Relaxed structures: Ca2Cu2BiSb

In Ca2Cu2BiSb, every Ca atom was replaced by Mg, Sr or Ba. Each began in the structure of Ca2Cu2BiSb, and the atoms and the lattice relaxed within its symmetry.

Ca2Cu2BiSb (P-4m2), relaxed in r2SCAN (our DFT code):
{"group": "P-4m2", "cell": {"a": 4.645, "c": 13.138}, "sites": [["Bi", "2g", 0, 0.5, 0.3738], ["Ca", "2g", 0, 0.5, 0.1222], ["Ca", "2g", 0, 0.5, 0.6279], ["Cu", "1a", 0, 0, 0], ["Cu", "1d", 0, 0, 0.5], ["Cu", "2f", 0.5, 0.5, 0.2435], ["Sb", "2g", 0, 0.5, 0.8762]]}

Ca2Cu2BiSb (P-4m2), relaxed in PBEsol (our DFT code):
{"group": "P-4m2", "cell": {"a": 4.598, "c": 13.005}, "sites": [["Bi", "2g", 0, 0.5, 0.3738], ["Ca", "2g", 0, 0.5, 0.122], ["Ca", "2g", 0, 0.5, 0.6281], ["Cu", "1a", 0, 0, 0], ["Cu", "1d", 0, 0, 0.5], ["Cu", "2f", 0.5, 0.5, 0.2434], ["Sb", "2g", 0, 0.5, 0.8762]]}

Ca2Cu2BiSb (P-4m2), relaxed in optB86b-vdW (VASP):
{"group": "P-4m2", "cell": {"a": 4.64, "c": 13.122}, "sites": [["Bi", "2g", 0, 0.5, 0.3737], ["Ca", "2g", 0, 0.5, 0.122], ["Ca", "2g", 0, 0.5, 0.6281], ["Cu", "1a", 0, 0, 0], ["Cu", "1d", 0, 0, 0.5], ["Cu", "2f", 0.5, 0.5, 0.2435], ["Sb", "2g", 0, 0.5, 0.8762]]}

Ca2Cu2BiSb (P-4m2), relaxed in BEEF-vdW (VASP):
{"group": "P-4m2", "cell": {"a": 4.733, "c": 13.388}, "sites": [["Bi", "2g", 0, 0.5, 0.3735], ["Ca", "2g", 0, 0.5, 0.1215], ["Ca", "2g", 0, 0.5, 0.6287], ["Cu", "1a", 0, 0, 0], ["Cu", "1d", 0, 0, 0.5], ["Cu", "2f", 0.5, 0.5, 0.243], ["Sb", "2g", 0, 0.5, 0.8765]]}

Ca2Cu2BiSb (P-4m2), relaxed in r2SCAN+SOC (our DFT code):
{"group": "P-4m2", "cell": {"a": 4.645, "c": 13.14}, "sites": [["Bi", "2g", 0, 0.5, 0.3737], ["Ca", "2g", 0, 0.5, 0.1222], ["Ca", "2g", 0, 0.5, 0.6279], ["Cu", "1a", 0, 0, 0], ["Cu", "1d", 0, 0, 0.5], ["Cu", "2f", 0.5, 0.5, 0.243], ["Sb", "2g", 0, 0.5, 0.8762]]}

Ca2Cu2BiSb (P-4m2), relaxed in HSE06 (our DFT code):
{"group": "P-4m2", "cell": {"a": 4.671, "c": 13.213}, "sites": [["Bi", "2g", 0, 0.5, 0.3737], ["Ca", "2g", 0, 0.5, 0.1223], ["Ca", "2g", 0, 0.5, 0.6278], ["Cu", "1a", 0, 0, 0], ["Cu", "1d", 0, 0, 0.5], ["Cu", "2f", 0.5, 0.5, 0.244], ["Sb", "2g", 0, 0.5, 0.8763]]}

Ca2Cu2BiSb (P-4m2), relaxed in HISS+SOC (our DFT code):
{"group": "P-4m2", "cell": {"a": 4.664, "c": 13.196}, "sites": [["Bi", "2g", 0, 0.5, 0.3737], ["Ca", "2g", 0, 0.5, 0.1222], ["Ca", "2g", 0, 0.5, 0.6279], ["Cu", "1a", 0, 0, 0], ["Cu", "1d", 0, 0, 0.5], ["Cu", "2f", 0.5, 0.5, 0.2434], ["Sb", "2g", 0, 0.5, 0.8763]]}

Ca2Cu2BiSb (P-4m2), relaxed in LDA (SIESTA):
{"group": "P-4m2", "cell": {"a": 4.543, "c": 12.85}, "sites": [["Bi", "2g", 0, 0.5, 0.3737], ["Ca", "2g", 0, 0.5, 0.1222], ["Ca", "2g", 0, 0.5, 0.6279], ["Cu", "1a", 0, 0, 0], ["Cu", "1d", 0, 0, 0.5], ["Cu", "2f", 0.5, 0.5, 0.2435], ["Sb", "2g", 0, 0.5, 0.8762]]}

Mg2Cu2BiSb (P-4m2), relaxed in PBEsol (our DFT code):
{"group": "P-4m2", "cell": {"a": 4.423, "c": 12.477}, "sites": [["Bi", "2g", 0, 0.5, 0.3728], ["Cu", "1a", 0, 0, 0], ["Cu", "1d", 0, 0, 0.5], ["Cu", "2f", 0.5, 0.5, 0.2414], ["Mg", "2g", 0, 0.5, 0.121], ["Mg", "2g", 0, 0.5, 0.6295], ["Sb", "2g", 0, 0.5, 0.8773]]}

Mg2Cu2BiSb (P-4m2), relaxed in BEEF-vdW (VASP):
{"group": "P-4m2", "cell": {"a": 4.527, "c": 12.751}, "sites": [["Bi", "2g", 0, 0.5, 0.3724], ["Cu", "1a", 0, 0, 0], ["Cu", "1d", 0, 0, 0.5], ["Cu", "2f", 0.5, 0.5, 0.2402], ["Mg", "2g", 0, 0.5, 0.1205], ["Mg", "2g", 0, 0.5, 0.6301], ["Sb", "2g", 0, 0.5, 0.8778]]}

Mg2Cu2BiSb (P-4m2), relaxed in r2SCAN+SOC (our DFT code):
{"group": "P-4m2", "cell": {"a": 4.435, "c": 12.56}, "sites": [["Bi", "2g", 0, 0.5, 0.3729], ["Cu", "1a", 0, 0, 0], ["Cu", "1d", 0, 0, 0.5], ["Cu", "2f", 0.5, 0.5, 0.241], ["Mg", "2g", 0, 0.5, 0.1208], ["Mg", "2g", 0, 0.5, 0.6297], ["Sb", "2g", 0, 0.5, 0.8772]]}

Mg2Cu2BiSb (P-4m2), relaxed in HSE06 (our DFT code):
{"group": "P-4m2", "cell": {"a": 4.45, "c": 12.596}, "sites": [["Bi", "2g", 0, 0.5, 0.3727], ["Cu", "1a", 0, 0, 0], ["Cu", "1d", 0, 0, 0.5], ["Cu", "2f", 0.5, 0.5, 0.2415], ["Mg", "2g", 0, 0.5, 0.1209], ["Mg", "2g", 0, 0.5, 0.6297], ["Sb", "2g", 0, 0.5, 0.8775]]}

Mg2Cu2BiSb (P-4m2), relaxed in HISS+SOC (our DFT code):
{"group": "P-4m2", "cell": {"a": 4.439, "c": 12.576}, "sites": [["Bi", "2g", 0, 0.5, 0.3728], ["Cu", "1a", 0, 0, 0], ["Cu", "1d", 0, 0, 0.5], ["Cu", "2f", 0.5, 0.5, 0.241], ["Mg", "2g", 0, 0.5, 0.1206], ["Mg", "2g", 0, 0.5, 0.6299], ["Sb", "2g", 0, 0.5, 0.8774]]}

Sr2Cu2BiSb (P-4m2), unstable to distortion according to a learned potential, relaxed in PBEsol (our DFT code):
{"group": "P-4m2", "cell": {"a": 4.769, "c": 13.486}, "sites": [["Bi", "2g", 0, 0.5, 0.3742], ["Cu", "1a", 0, 0, 0], ["Cu", "1d", 0, 0, 0.5], ["Cu", "2f", 0.5, 0.5, 0.2441], ["Sb", "2g", 0, 0.5, 0.8758], ["Sr", "2g", 0, 0.5, 0.1225], ["Sr", "2g", 0, 0.5, 0.6275]]}

Sr2Cu2BiSb (P-4m2), unstable to distortion according to a learned potential, relaxed in BEEF-vdW (VASP):
{"group": "P-4m2", "cell": {"a": 4.917, "c": 13.906}, "sites": [["Bi", "2g", 0, 0.5, 0.3739], ["Cu", "1a", 0, 0, 0], ["Cu", "1d", 0, 0, 0.5], ["Cu", "2f", 0.5, 0.5, 0.2441], ["Sb", "2g", 0, 0.5, 0.8761], ["Sr", "2g", 0, 0.5, 0.1221], ["Sr", "2g", 0, 0.5, 0.6281]]}

Sr2Cu2BiSb (P-4m2), unstable to distortion according to a learned potential, relaxed in r2SCAN+SOC (our DFT code):
{"group": "P-4m2", "cell": {"a": 4.831, "c": 13.664}, "sites": [["Bi", "2g", 0, 0.5, 0.3741], ["Cu", "1a", 0, 0, 0], ["Cu", "1d", 0, 0, 0.5], ["Cu", "2f", 0.5, 0.5, 0.2433], ["Sb", "2g", 0, 0.5, 0.8759], ["Sr", "2g", 0, 0.5, 0.1226], ["Sr", "2g", 0, 0.5, 0.6275]]}

Sr2Cu2BiSb (P-4m2), unstable to distortion according to a learned potential, relaxed in HSE06 (our DFT code):
{"group": "P-4m2", "cell": {"a": 4.848, "c": 13.711}, "sites": [["Bi", "2g", 0, 0.5, 0.374], ["Cu", "1a", 0, 0, 0], ["Cu", "1d", 0, 0, 0.5], ["Cu", "2f", 0.5, 0.5, 0.2448], ["Sb", "2g", 0, 0.5, 0.876], ["Sr", "2g", 0, 0.5, 0.1227], ["Sr", "2g", 0, 0.5, 0.6274]]}

Sr2Cu2BiSb (P-4m2), unstable to distortion according to a learned potential, relaxed in HISS+SOC (our DFT code):
{"group": "P-4m2", "cell": {"a": 4.84, "c": 13.692}, "sites": [["Bi", "2g", 0, 0.5, 0.374], ["Cu", "1a", 0, 0, 0], ["Cu", "1d", 0, 0, 0.5], ["Cu", "2f", 0.5, 0.5, 0.2438], ["Sb", "2g", 0, 0.5, 0.876], ["Sr", "2g", 0, 0.5, 0.1227], ["Sr", "2g", 0, 0.5, 0.6274]]}

Ba2Cu2BiSb (P-4m2), unstable to distortion according to a learned potential, relaxed in PBEsol (our DFT code):
{"group": "P-4m2", "cell": {"a": 4.952, "c": 14.001}, "sites": [["Ba", "2g", 0, 0.5, 0.1229], ["Ba", "2g", 0, 0.5, 0.6271], ["Bi", "2g", 0, 0.5, 0.3744], ["Cu", "1a", 0, 0, 0], ["Cu", "1d", 0, 0, 0.5], ["Cu", "2f", 0.5, 0.5, 0.2444], ["Sb", "2g", 0, 0.5, 0.8755]]}

Ba2Cu2BiSb (P-4m2), unstable to distortion according to a learned potential, relaxed in optB86b-vdW (VASP):
{"group": "P-4m2", "cell": {"a": 5.007, "c": 14.157}, "sites": [["Ba", "2g", 0, 0.5, 0.1229], ["Ba", "2g", 0, 0.5, 0.6271], ["Bi", "2g", 0, 0.5, 0.3744], ["Cu", "1a", 0, 0, 0], ["Cu", "1d", 0, 0, 0.5], ["Cu", "2f", 0.5, 0.5, 0.245], ["Sb", "2g", 0, 0.5, 0.8756]]}

Ba2Cu2BiSb (P-4m2), unstable to distortion according to a learned potential, relaxed in BEEF-vdW (VASP):
{"group": "P-4m2", "cell": {"a": 5.115, "c": 14.465}, "sites": [["Ba", "2g", 0, 0.5, 0.1225], ["Ba", "2g", 0, 0.5, 0.6276], ["Bi", "2g", 0, 0.5, 0.3742], ["Cu", "1a", 0, 0, 0], ["Cu", "1d", 0, 0, 0.5], ["Cu", "2f", 0.5, 0.5, 0.2448], ["Sb", "2g", 0, 0.5, 0.8758]]}

Ba2Cu2BiSb (P-4m2), unstable to distortion according to a learned potential, relaxed in r2SCAN+SOC (our DFT code):
{"group": "P-4m2", "cell": {"a": 5.036, "c": 14.244}, "sites": [["Ba", "2g", 0, 0.5, 0.1229], ["Ba", "2g", 0, 0.5, 0.6272], ["Bi", "2g", 0, 0.5, 0.3744], ["Cu", "1a", 0, 0, 0], ["Cu", "1d", 0, 0, 0.5], ["Cu", "2f", 0.5, 0.5, 0.2427], ["Sb", "2g", 0, 0.5, 0.8756]]}

Ba2Cu2BiSb (P-4m2), unstable to distortion according to a learned potential, relaxed in HSE06 (our DFT code):
{"group": "P-4m2", "cell": {"a": 5.045, "c": 14.266}, "sites": [["Ba", "2g", 0, 0.5, 0.1231], ["Ba", "2g", 0, 0.5, 0.627], ["Bi", "2g", 0, 0.5, 0.3743], ["Cu", "1a", 0, 0, 0], ["Cu", "1d", 0, 0, 0.5], ["Cu", "2f", 0.5, 0.5, 0.2453], ["Sb", "2g", 0, 0.5, 0.8757]]}

Ba2Cu2BiSb (P-4m2), unstable to distortion according to a learned potential, relaxed in HISS+SOC (our DFT code):
{"group": "P-4m2", "cell": {"a": 5.043, "c": 14.266}, "sites": [["Ba", "2g", 0, 0.5, 0.123], ["Ba", "2g", 0, 0.5, 0.6271], ["Bi", "2g", 0, 0.5, 0.3742], ["Cu", "1a", 0, 0, 0], ["Cu", "1d", 0, 0, 0.5], ["Cu", "2f", 0.5, 0.5, 0.2435], ["Sb", "2g", 0, 0.5, 0.8758]]}

Ba2Cu2BiSb (P-4m2), unstable to distortion according to a learned potential, relaxed in LDA (SIESTA):
{"group": "P-4m2", "cell": {"a": 4.891, "c": 13.826}, "sites": [["Ba", "2g", 0, 0.5, 0.123], ["Ba", "2g", 0, 0.5, 0.627], ["Bi", "2g", 0, 0.5, 0.3745], ["Cu", "1a", 0, 0, 0], ["Cu", "1d", 0, 0, 0.5], ["Cu", "2f", 0.5, 0.5, 0.245], ["Sb", "2g", 0, 0.5, 0.8754]]}

Sr2Cu2BiSb (P-4m2), held on the lattice of Ca2Cu2BiSb, relaxed in r2SCAN (our DFT code):
{"group": "P-4m2", "cell": {"a": 4.645, "c": 13.139}, "sites": [["Bi", "2g", 0, 0.5, 0.3742], ["Cu", "1a", 0, 0, 0], ["Cu", "1d", 0, 0, 0.5], ["Cu", "2f", 0.5, 0.5, 0.2445], ["Sb", "2g", 0, 0.5, 0.8757], ["Sr", "2g", 0, 0.5, 0.1229], ["Sr", "2g", 0, 0.5, 0.6271]]}

Sr2Cu2BiSb (P-4m2), held on the lattice of Ca2Cu2BiSb, relaxed in PBEsol (our DFT code):
{"group": "P-4m2", "cell": {"a": 4.598, "c": 13.004}, "sites": [["Bi", "2g", 0, 0.5, 0.3742], ["Cu", "1a", 0, 0, 0], ["Cu", "1d", 0, 0, 0.5], ["Cu", "2f", 0.5, 0.5, 0.2444], ["Sb", "2g", 0, 0.5, 0.8758], ["Sr", "2g", 0, 0.5, 0.1228], ["Sr", "2g", 0, 0.5, 0.6273]]}

Sr2Cu2BiSb (P-4m2), held on the lattice of Ca2Cu2BiSb, relaxed in BEEF-vdW (VASP):
{"group": "P-4m2", "cell": {"a": 4.733, "c": 13.388}, "sites": [["Bi", "2g", 0, 0.5, 0.3741], ["Cu", "1a", 0, 0, 0], ["Cu", "1d", 0, 0, 0.5], ["Cu", "2f", 0.5, 0.5, 0.2442], ["Sb", "2g", 0, 0.5, 0.8759], ["Sr", "2g", 0, 0.5, 0.1224], ["Sr", "2g", 0, 0.5, 0.6277]]}

Sr2Cu2BiSb (P-4m2), held on the lattice of Ca2Cu2BiSb, relaxed in r2SCAN+SOC (our DFT code):
{"group": "P-4m2", "cell": {"a": 4.645, "c": 13.14}, "sites": [["Bi", "2g", 0, 0.5, 0.3742], ["Cu", "1a", 0, 0, 0], ["Cu", "1d", 0, 0, 0.5], ["Cu", "2f", 0.5, 0.5, 0.244], ["Sb", "2g", 0, 0.5, 0.8757], ["Sr", "2g", 0, 0.5, 0.1229], ["Sr", "2g", 0, 0.5, 0.6271]]}

Sr2Cu2BiSb (P-4m2), held on the lattice of Ca2Cu2BiSb, relaxed in HSE06 (our DFT code):
{"group": "P-4m2", "cell": {"a": 4.671, "c": 13.213}, "sites": [["Bi", "2g", 0, 0.5, 0.3741], ["Cu", "1a", 0, 0, 0], ["Cu", "1d", 0, 0, 0.5], ["Cu", "2f", 0.5, 0.5, 0.245], ["Sb", "2g", 0, 0.5, 0.8758], ["Sr", "2g", 0, 0.5, 0.123], ["Sr", "2g", 0, 0.5, 0.6271]]}

Sr2Cu2BiSb (P-4m2), held on the lattice of Ca2Cu2BiSb, relaxed in HISS+SOC (our DFT code):
{"group": "P-4m2", "cell": {"a": 4.664, "c": 13.196}, "sites": [["Bi", "2g", 0, 0.5, 0.3741], ["Cu", "1a", 0, 0, 0], ["Cu", "1d", 0, 0, 0.5], ["Cu", "2f", 0.5, 0.5, 0.2444], ["Sb", "2g", 0, 0.5, 0.8758], ["Sr", "2g", 0, 0.5, 0.123], ["Sr", "2g", 0, 0.5, 0.627]]}
